Computed properties of Mg3PdZn (C2/m)

The starting structure is a calculated one from the Alexandria database (agm005780415).

Our DFT code relaxed the cell in r2SCAN, with our DFT code's soft PAW datasets, plane waves to 500 eV, Gaussian smearing of 0.1 eV. A copy was also relaxed with PBEsol (our DFT code) and the machine-learned potential PET-OMat-S.

Computing times, on virtual CPUs of a shared Intel Xeon server
Method | k-points | One run
r2SCAN (our DFT code) | 7×7×5 | 2.6 min on 1 CPU
r2SCAN (VASP) | 7×7×5 | not given
PBEsol (our DFT code) | 7×7×5 | 94 s on 1 CPU
MS-B86bl (VASP) | 7×7×5 | not given
r2SCAN+SOC (our DFT code) | 7×7×5 | 2.4 min on 2 CPUs
HSE06 (our DFT code) | 7×7×5 | 71 s on 8 CPUs
HSEsol (our DFT code) | 7×7×5 | 70 s on 8 CPUs
PET-OMat-S | n/a | under 1 s on 1 CPU
One run is the wall time to compute the 10-atom cell from scratch, at fixed geometry with those k-points, plus any analysis of its bands, orbitals and charges, which differs between methods.

The density of states is a broadened average over interpolated bands, and can be 20% or more from the value at the Fermi level itself.

data_Mg3PdZn
_symmetry_space_group_name_H-M 'C2/m'
_symmetry_Int_Tables_number 12
_cell_length_a 13.479
_cell_length_b 4.591
_cell_length_c 5.701
_cell_angle_alpha 90
_cell_angle_beta 97.73
_cell_angle_gamma 90
loop_
_atom_site_label
_atom_site_fract_x
_atom_site_fract_y
_atom_site_fract_z
Mg1 0.011 0 0.2526
Mg2 0.208 0 0.6514
Mg3 0.3833 0 0.0327
Zn1 0.4054 0 0.5304
Pd1 0.1967 0 0.1486

Property | r2SCAN | PBEsol | PET-OMat-S
Formation energy (eV/atom) | −0.331 | −0.314 | −0.338
Volume per atom (Å³) | 17.48 | 17.33 | 18.02
Bulk modulus (GPa) | n/a | 62 | 57
Density of states at E_F (states/eV per atom) | 0.27 | 0.30 | n/a
Shear modulus (GPa) | n/a | 24 | 22
Debye temperature from elasticity (K) | n/a | 295 | 283
Highest phonon at Γ (cm⁻¹) | n/a | 328 | 316

It has no band gap in r2SCAN. It has none in HSE06 or HSEsol either.

At 0 K, PBEsol finds no imaginary vibration at the zone centre, though PET-OMat-S finds a vibration that is very soft or unstable.